Relaxed structures: YRh2Ga2

Films of YRh2Ga2 with (100) faces were cut to different thicknesses. Each has the bulk's composition, and bare surfaces. Indices refer to the conventional cell of the ordered crystal (P4/nmm). The in-plane lattice was held at the bulk's, and all atoms relaxed.

YRh2Ga2 (P4/nmm), relaxed in PBEsol:
{"group": "P4/nmm", "origin": 2, "cell": {"a": 4.196, "c": 9.903}, "sites": [["Ga", "2b", 0.25, 0.75, 0.5], ["Ga", "2c", 0.25, 0.25, 0.1268], ["Rh", "2a", 0.25, 0.75, 0], ["Rh", "2c", 0.25, 0.25, 0.3701], ["Y", "2c", 0.25, 0.25, 0.7619]]}

The (100) surface of YRh2Ga2 (P4/nmm), 4.2 Å film, relaxed in r2SCAN:
10
Lattice="4.2359 0 0 0 9.8822 0 0 0 15.0989" pbc="T T F"
Ga 2.116 8.855 6.102
Rh 4.234 0.106 6.592
Ga 4.235 5.137 6.553
Rh 2.117 6.443 6.774
Y 2.116 2.095 6.872
Y 4.235 7.787 8.227
Rh 4.233 3.439 8.325
Ga 2.115 4.745 8.546
Rh 2.116 9.776 8.507
Ga 4.234 1.027 8.997

The (100) surface of YRh2Ga2 (P4/nmm), 4.2 Å film, relaxed in PBEsol:
10
Lattice="4.196 0 0 0 9.9026 0 0 0 15.0989" pbc="T T F"
Ga 2.096 8.798 6.07
Y 2.096 1.917 6.448
Rh 4.194 0.087 6.619
Ga 4.195 5.491 6.836
Rh 2.097 6.722 7.338
Rh 4.194 3.181 7.761
Ga 2.096 4.411 8.263
Rh 2.096 9.815 8.48
Y 4.194 7.985 8.651
Ga 4.194 1.104 9.029

The (100) surface of YRh2Ga2 (P4/nmm), 6.3 Å film, relaxed in r2SCAN:
15
Lattice="4.2359 0 0 0 9.8822 0 0 0 17.1979" pbc="T T F"
Ga 2.116 8.654 6.284
Ga 4.233 5.007 6.453
Rh 2.116 6.239 6.472
Rh 4.234 9.758 6.601
Y 2.116 2.359 6.823
Ga 4.234 1.191 8.599
Rh 4.234 3.622 8.599
Ga 2.116 5.107 8.599
Y 4.234 7.527 8.599
Rh 2.116 9.836 8.599
Y 2.116 2.359 10.375
Rh 4.234 9.758 10.597
Ga 4.234 5.007 10.745
Rh 2.116 6.239 10.725
Ga 2.116 8.654 10.914

The (100) surface of YRh2Ga2 (P4/nmm), 6.3 Å film, relaxed in PBEsol:
15
Lattice="4.196 0 0 0 9.9026 0 0 0 17.1979" pbc="T T F"
Ga 2.096 8.668 6.3
Ga 4.193 5.016 6.466
Rh 2.095 6.263 6.494
Rh 4.194 9.801 6.618
Y 2.096 2.338 6.835
Ga 4.194 1.219 8.599
Rh 4.194 3.635 8.599
Ga 2.096 5.097 8.599
Y 4.194 7.522 8.599
Rh 2.096 9.858 8.599
Y 2.096 2.338 10.363
Rh 4.194 9.801 10.579
Ga 4.194 5.016 10.732
Rh 2.096 6.263 10.704
Ga 2.096 8.668 10.897

The (100) surface of YRh2Ga2 (P4/nmm), 8.4 Å film, relaxed in r2SCAN:
20
Lattice="4.2359 0 0 0 9.8822 0 0 0 19.2968" pbc="T T F"
Ga 4.233 5.226 6.028
Ga 2.115 8.658 6.464
Rh 4.233 0.052 6.689
Rh 2.115 6.189 6.727
Y 2.115 2.298 6.771
Rh 4.233 3.89 8.092
Y 4.233 7.523 8.485
Rh 2.115 0.08 8.647
Ga 4.233 1.448 8.701
Ga 2.115 5.035 8.84
Ga 4.233 4.848 10.457
Ga 2.115 8.434 10.596
Rh 4.233 9.802 10.65
Y 2.115 2.359 10.811
Rh 2.115 5.992 11.205
Y 4.233 7.585 12.526
Rh 4.233 3.693 12.57
Rh 2.115 9.83 12.608
Ga 4.233 1.224 12.833
Ga 2.115 4.656 13.268

The (100) surface of YRh2Ga2 (P4/nmm), 8.4 Å film, relaxed in PBEsol:
20
Lattice="4.196 0 0 0 9.9026 0 0 0 19.2968" pbc="T T F"
Ga 4.193 5.271 6.017
Ga 2.095 8.703 6.493
Rh 4.194 0.103 6.751
Y 2.096 2.277 6.797
Rh 2.095 6.236 6.75
Rh 4.194 3.924 8.079
Y 4.193 7.527 8.476
Rh 2.096 0.11 8.678
Ga 4.194 1.511 8.753
Ga 2.096 5.056 8.845
Ga 4.194 4.847 10.451
Ga 2.096 8.392 10.544
Rh 4.194 9.793 10.619
Y 2.096 2.376 10.821
Rh 2.095 5.979 11.218
Rh 4.194 3.667 12.547
Y 4.194 7.626 12.5
Rh 2.096 9.8 12.546
Ga 4.194 1.2 12.804
Ga 2.096 4.632 13.28
